Relaxed structures: Mg3La3TlGa2

In Mg3La3TlGa2, every Mg atom was replaced by Pd, In or Pb. Each began in the structure of Mg3La3TlGa2, and the atoms and the lattice relaxed within its symmetry.

Pd3La3TlGa2 (P3), held on the lattice of Mg3La3TlGa2, relaxed in PBE:
{"group": "P3", "cell": {"a": 7.704, "c": 4.704}, "sites": [["Ga", "1a", 0, 0, 0.5564], ["Ga", "1c", "2/3", "1/3", 0.5572], ["La", "3d", 0.3332, 0.0164, 0.056], ["Pd", "3d", 0.3334, 0.3086, 0.5548], ["Tl", "1b", "1/3", "2/3", 0.554]]}
